Relaxed structures: KNaPH

In KNaPH, a fraction x of the P atoms was replaced by As. Every composition used one cell of 12 atoms with 3 of these sites, and the atoms and the lattice relaxed.

KNaPH (P3m1), relaxed in PBEsol (VASP):
{"group": "P3m1", "cell": {"a": 4.952, "c": 4.208}, "sites": [["H", "1c", "2/3", "1/3", 0.8357], ["K", "1a", 0, 0, 0.9957], ["Na", "1b", "1/3", "2/3", 0.4859], ["P", "1c", "2/3", "1/3", 0.489]]}

KNaPH (P3m1), relaxed in BLYP (Quantum ESPRESSO):
{"group": "P3m1", "cell": {"a": 5.045, "c": 4.498}, "sites": [["H", "1c", "2/3", "1/3", 0.1895], ["K", "1a", 0, 0, 0.9867], ["Na", "1b", "1/3", "2/3", 0.5052], ["P", "1c", "2/3", "1/3", 0.5123]]}

K3Na3AsP2H3 (R3), relaxed in BLYP (Quantum ESPRESSO):
{"group": "R3", "cell": {"a": 8.815, "c": 13.6}, "sites": [["As", "3a", 0, 0, 0.5079], ["H", "3a", 0, 0, 0.0611], ["H", "3a", 0, 0, 0.3925], ["H", "3a", 0, 0, 0.731], ["K", "9b", 0.0025, 0.3334, 0.9965], ["Na", "9b", 0.0004, 0.6607, 0.502], ["P", "3a", 0, 0, 0.1679], ["P", "3a", 0, 0, 0.8379]]}

K3Na3AsP2H3 (R3), relaxed in r2SCAN (GPAW):
{"group": "R3", "cell": {"a": 8.661, "c": 12.989}, "sites": [["As", "3a", 0, 0, 0.1729], ["H", "3a", 0, 0, 0.0538], ["H", "3a", 0, 0, 0.392], ["H", "3a", 0, 0, 0.7226], ["K", "9b", 0.0003, 0.335, 0.3345], ["Na", "9b", 0.0003, 0.6611, 0.1707], ["P", "3a", 0, 0, 0.5032], ["P", "3a", 0, 0, 0.8338]]}

K3Na3AsP2H3 (R3), relaxed in HSE06 (VASP):
{"group": "R3", "cell": {"a": 8.689, "c": 13.123}, "sites": [["As", "3a", 0, 0, 0.5061], ["H", "3a", 0, 0, 0.0575], ["H", "3a", 0, 0, 0.3883], ["H", "3a", 0, 0, 0.7269], ["K", "9b", 0.0002, 0.335, 0.6665], ["Na", "9b", 0.0002, 0.6607, 0.5038], ["P", "3a", 0, 0, 0.1673], ["P", "3a", 0, 0, 0.8367]]}

K3Na3As2PH3 (R3), relaxed in HSE06 (VASP):
{"group": "R3", "cell": {"a": 8.762, "c": 13.21}, "sites": [["As", "3a", 0, 0, 0.1731], ["As", "3a", 0, 0, 0.8375], ["H", "3a", 0, 0, 0.056], ["H", "3a", 0, 0, 0.3919], ["H", "3a", 0, 0, 0.7204], ["K", "9b", 0.0002, 0.3322, 0.6672], ["Na", "9b", 0.0064, 0.6669, 0.1707], ["P", "3a", 0, 0, 0.5011]]}

KNaAsH (P3m1), relaxed in PBEsol (VASP):
{"group": "P3m1", "cell": {"a": 5.079, "c": 4.286}, "sites": [["As", "1c", "2/3", "1/3", 0.517], ["H", "1c", "2/3", "1/3", 0.1507], ["K", "1a", 0, 0, 0.0097], ["Na", "1b", "1/3", "2/3", 0.5164]]}

KNaAsH (P3m1), relaxed in BLYP (Quantum ESPRESSO):
{"group": "P3m1", "cell": {"a": 5.178, "c": 4.592}, "sites": [["As", "1c", "2/3", "1/3", 0.5162], ["H", "1c", "2/3", "1/3", 0.174], ["K", "1a", 0, 0, 0.9956], ["Na", "1b", "1/3", "2/3", 0.508]]}

KNaAsH (P3m1), relaxed in HSE06 (VASP):
{"group": "P3m1", "cell": {"a": 5.099, "c": 4.426}, "sites": [["As", "1c", "2/3", "1/3", 0.5135], ["H", "1c", "2/3", "1/3", 0.1638], ["K", "1a", 0, 0, 0.0034], ["Na", "1b", "1/3", "2/3", 0.5129]]}
